Crystal record: MgHg6Se5Te2 (R3m)

This crystal was derived from MgZn6Se5Te2 (R3m; itself made from ZnSe by substitution) by replacing Zn by Hg.

Method
We optimised the atoms and lattice with plane-wave r2SCAN in VASP, keeping the symmetry. For comparison we relaxed it with PBEsol (VASP) and the machine-learned potential PET-OMat-S.

Computing times, on virtual CPUs of a shared Intel Xeon server
Method | k-points | One run
r2SCAN (VASP) | 6×6×6 | 8.9 min on 16 CPUs
PBEsol (VASP) | 6×6×6 | 2.1 min on 12 CPUs
SCAN+rVV10 (VASP) | 6×6×6 | 11 min on 8 CPUs
HSE06 (VASP) | 4×4×4 | 53 min on 16 CPUs
PET-OMat-S | n/a | under 1 s on 1 CPU
One run is the wall time to compute the 14-atom cell from scratch, at fixed geometry with those k-points, plus any analysis of its bands, orbitals and charges, which differs between methods.

Properties
Property | Method and value
Formation energy (eV/atom) | r2SCAN gives −0.351, PBEsol gives −0.280, PET-OMat-S gives −0.289
Volume per atom (Å³) | r2SCAN gives 30.96, PBEsol gives 30.28, PET-OMat-S gives 32.12
Bulk modulus (GPa) | PET-OMat-S gives 38

It has no band gap in r2SCAN.

Stability
At 0 K, PET-OMat-S finds no imaginary vibration in a supercell of 56 atoms.

Structure
The crystal is trigonal, R3m (No. 160, hexagonal axes), with a = 4.447 Å, c = 75.910 Å. Its sites are Mg 3a (0, 0, 0.7102); Hg 3a (0, 0, 0.9986), 3a (0, 0, 0.4271), 3a (0, 0, 0.1461), 3a (0, 0, 0.8595), 3a (0, 0, 0.5726), 3a (0, 0, 0.2857); Se 3a (0, 0, 0.6765), 3a (0, 0, 0.8241), 3a (0, 0, 0.5372), 3a (0, 0, 0.2503), 3a (0, 0, 0.9634); Te 3a (0, 0, 0.3900), 3a (0, 0, 0.1086). Mg has 1 Se at 2.56 and 3 Te at 2.75 Å.